Relaxed structures: In2Ga2NAs3

Biaxial strain was applied to In2Ga2NAs3 in the (100) plane. Positive strain is tensile. Indices refer to the conventional cell of the ordered crystal (Pm). The atoms and the rest of the lattice relaxed, so that the only stress is the imposed one.

In2Ga2NAs3 (Pm), -0.5% biaxial strain in the (100) plane, relaxed in PBEsol (VASP):
{"group": "Pm", "cell": {"a": 6.552, "b": 3.85, "c": 6.865, "beta": 91.08}, "sites": [["As", "1a", 0.146, 0, 0.3585], ["As", "1a", 0.6422, 0, 0.669], ["As", "1b", 0.6193, 0.5, 0.1596], ["Ga", "1a", 0.0203, 0, 0.703], ["Ga", "1a", 0.5166, 0, 0.3408], ["In", "1b", 0.0156, 0.5, 0.128], ["In", "1b", 0.4382, 0.5, 0.8216], ["N", "1b", 0.1058, 0.5, 0.8194]]}

In2Ga2NAs3 (Pm), +0.5% biaxial strain in the (100) plane, relaxed in PBEsol (VASP):
{"group": "Pm", "cell": {"a": 6.516, "b": 3.889, "c": 6.934, "beta": 91.1}, "sites": [["As", "1a", 0.1437, 0, 0.3581], ["As", "1a", 0.6402, 0, 0.6679], ["As", "1b", 0.6186, 0.5, 0.1607], ["Ga", "1a", 0.0205, 0, 0.7034], ["Ga", "1a", 0.5166, 0, 0.3402], ["In", "1b", 0.0178, 0.5, 0.1272], ["In", "1b", 0.4406, 0.5, 0.8225], ["N", "1b", 0.1059, 0.5, 0.82]]}

In2Ga2NAs3 (Pm), +1% biaxial strain in the (100) plane, relaxed in PBEsol (VASP):
{"group": "Pm", "cell": {"a": 6.498, "b": 3.908, "c": 6.969, "beta": 91.12}, "sites": [["As", "1a", 0.1427, 0, 0.3578], ["As", "1a", 0.6393, 0, 0.6674], ["As", "1b", 0.6183, 0.5, 0.1613], ["Ga", "1a", 0.0206, 0, 0.7036], ["Ga", "1a", 0.5166, 0, 0.3399], ["In", "1b", 0.0187, 0.5, 0.1269], ["In", "1b", 0.4417, 0.5, 0.8229], ["N", "1b", 0.106, 0.5, 0.8204]]}

In2Ga2NAs3 (Pm), +1% biaxial strain in the (100) plane, other dimensions held, relaxed in PBEsol (VASP):
{"group": "Pm", "cell": {"a": 6.534, "b": 3.908, "c": 6.969, "beta": 91.1}, "sites": [["As", "1a", 0.1436, 0, 0.3574], ["As", "1a", 0.6394, 0, 0.6677], ["As", "1b", 0.6186, 0.5, 0.1612], ["Ga", "1a", 0.0204, 0, 0.7032], ["Ga", "1a", 0.5165, 0, 0.3401], ["In", "1b", 0.018, 0.5, 0.127], ["In", "1b", 0.4411, 0.5, 0.823], ["N", "1b", 0.1064, 0.5, 0.8205]]}
